Crystal record: CaCuAl (P-6m2)

This crystal was derived from CaCuAl (P-62m) by relaxing it anew from a structure of space group P-6m2.

Structure relaxed by r2SCAN in our DFT code. Relaxed separately: PBEsol (our DFT code).

Computing times, on virtual CPUs of a shared AMD EPYC server
Method | k-points | One run
r2SCAN (our DFT code) | 9×9×9 | 25 s on 1 CPU
PBEsol (our DFT code) | 9×9×9 | 22 s on 1 CPU
mBEEF (VASP) | 9×9×9 | not given
SCAN (VASP) | 9×9×9 | not given
HSE06 (our DFT code) | 9×9×9 | 68 s on 4 CPUs
One run is the wall time to compute the 3-atom cell from scratch, at fixed geometry with those k-points, plus any analysis of its bands, orbitals and charges, which differs between methods.

A machine-learned potential finds that this structure, once disturbed, distorts and gains at least 45 meV per atom. The plasma energy is the unscreened one, from the bands' slopes on the Fermi surface, which was sampled on a fine grid of its own, and not on the k-mesh. It is not the plasmon's energy, which is shifted by transitions between bands. Among metals that have been measured, Drude fits to optical data mostly come within 10% of such values for simple and noble metals. They are up to about 40% lower for transition metals and their compounds, and lower still for strongly correlated ones. The mean over directions is a root mean square. The product ρλ of resistivity and mean free path follows from the Fermi surface alone, which was sampled on a fine grid of its own, and not on the k-mesh. It assumes one mean free path λ for all electrons, and gives neither ρ nor λ by itself. The smaller it is, the less resistivity a thin film's or wire's surfaces add. As a guide to real films it is rough: among metals that have been measured, fits to resistivity against thickness match it for some, and are larger for most, at times tenfold. The mean over directions is a harmonic one.

The crystal is hexagonal (P-6m2). Its primitive cell in JSON:
{"lattice_angstrom": [[4.3304, 0.0, 0.0], [-2.1652, 3.7502, 0.0], [0.0, 0.0, 3.9615]], "species": ["Al", "Ca", "Cu"], "fractional": [[0.6667, 0.3333, 0.5], [0.0, 0.0, 0.0], [0.3333, 0.6667, 0.5]]}

Method | Formation energy (eV/atom) | Volume per atom (Å³) | Drude plasma energy (mean over directions), in eV | Resistivity times mean free path, ρλ (mean over directions), in 10⁻¹⁶ Ω m²
r2SCAN | −0.194 | 21.45 | 6.32 | 9.9
PBEsol | −0.169 | 20.72 | 6.18 | 9.6

It has no band gap in r2SCAN, and the states at the Fermi level are mainly Al p. It has none in HSE06 either.

At 0 K, PBEsol finds no imaginary vibration at the zone centre, though the machine-learned potential PET-OMat-S finds it unstable, with imaginary vibration in a supercell of 24 atoms (down to 106i cm⁻¹). In r2SCAN another structure, of space group I4/mmm, lies 75 meV/atom lower.